Relaxed structures: Ta2NbN3

Biaxial strain was applied to Ta2NbN3 in the (0001) plane. Positive strain is tensile. The atoms and the rest of the lattice relaxed, so that the only stress is the imposed one.

Ta2NbN3 (P-6), -1.5% biaxial strain in the (0001) plane, relaxed in r2SCAN (VASP):
{"group": "P-6", "cell": {"a": 5.137, "c": 2.937}, "sites": [["N", "3j", 0.0607, 0.3361, 0], ["Nb", "1b", 0, 0, 0.5], ["Ta", "1d", "1/3", "2/3", 0.5], ["Ta", "1e", "2/3", "1/3", 0]]}

Ta2NbN3 (P-6), -1.5% biaxial strain in the (0001) plane, relaxed in PBEsol (VASP):
{"group": "P-6", "cell": {"a": 5.11, "c": 2.92}, "sites": [["N", "3j", 0.0619, 0.3353, 0], ["Nb", "1b", 0, 0, 0.5], ["Ta", "1d", "1/3", "2/3", 0.5], ["Ta", "1e", "2/3", "1/3", 0]]}

Ta2NbN3 (P-6), -0.75% biaxial strain in the (0001) plane, relaxed in r2SCAN (VASP):
{"group": "P-6", "cell": {"a": 5.176, "c": 2.926}, "sites": [["N", "3j", 0.0597, 0.3364, 0], ["Nb", "1b", 0, 0, 0.5], ["Ta", "1d", "1/3", "2/3", 0.5], ["Ta", "1e", "2/3", "1/3", 0]]}

Ta2NbN3 (P-6), -0.75% biaxial strain in the (0001) plane, relaxed in PBEsol (VASP):
{"group": "P-6", "cell": {"a": 5.149, "c": 2.908}, "sites": [["N", "3j", 0.0608, 0.3355, 0], ["Nb", "1b", 0, 0, 0.5], ["Ta", "1d", "1/3", "2/3", 0.5], ["Ta", "1e", "2/3", "1/3", 0]]}

Ta2NbN3 (P-6), +0.75% biaxial strain in the (0001) plane, relaxed in r2SCAN (VASP):
{"group": "P-6", "cell": {"a": 5.254, "c": 2.904}, "sites": [["N", "3j", 0.0578, 0.337, 0], ["Nb", "1b", 0, 0, 0.5], ["Ta", "1d", "1/3", "2/3", 0.5], ["Ta", "1e", "2/3", "1/3", 0]]}

Ta2NbN3 (P-6), +0.75% biaxial strain in the (0001) plane, relaxed in PBEsol (VASP):
{"group": "P-6", "cell": {"a": 5.227, "c": 2.885}, "sites": [["N", "3j", 0.0587, 0.336, 0], ["Nb", "1b", 0, 0, 0.5], ["Ta", "1d", "1/3", "2/3", 0.5], ["Ta", "1e", "2/3", "1/3", 0]]}

Ta2NbN3 (P-6), +1.5% biaxial strain in the (0001) plane, relaxed in r2SCAN (VASP):
{"group": "P-6", "cell": {"a": 5.293, "c": 2.894}, "sites": [["N", "3j", 0.057, 0.3373, 0], ["Nb", "1b", 0, 0, 0.5], ["Ta", "1d", "1/3", "2/3", 0.5], ["Ta", "1e", "2/3", "1/3", 0]]}

Ta2NbN3 (P-6), +1.5% biaxial strain in the (0001) plane, relaxed in PBEsol (VASP):
{"group": "P-6", "cell": {"a": 5.266, "c": 2.876}, "sites": [["N", "3j", 0.0578, 0.3363, 0], ["Nb", "1b", 0, 0, 0.5], ["Ta", "1d", "1/3", "2/3", 0.5], ["Ta", "1e", "2/3", "1/3", 0]]}

Ta2NbN3 (P-6), +1.5% biaxial strain in the (0001) plane, other dimensions held, relaxed in r2SCAN (VASP):
{"group": "P-6", "cell": {"a": 5.293, "c": 2.916}, "sites": [["N", "3j", 0.057, 0.3374, 0], ["Nb", "1b", 0, 0, 0.5], ["Ta", "1d", "1/3", "2/3", 0.5], ["Ta", "1e", "2/3", "1/3", 0]]}

Ta2NbN3 (P-6), +1.5% biaxial strain in the (0001) plane, other dimensions held, relaxed in PBEsol (VASP):
{"group": "P-6", "cell": {"a": 5.266, "c": 2.896}, "sites": [["N", "3j", 0.0579, 0.3364, 0], ["Nb", "1b", 0, 0, 0.5], ["Ta", "1d", "1/3", "2/3", 0.5], ["Ta", "1e", "2/3", "1/3", 0]]}
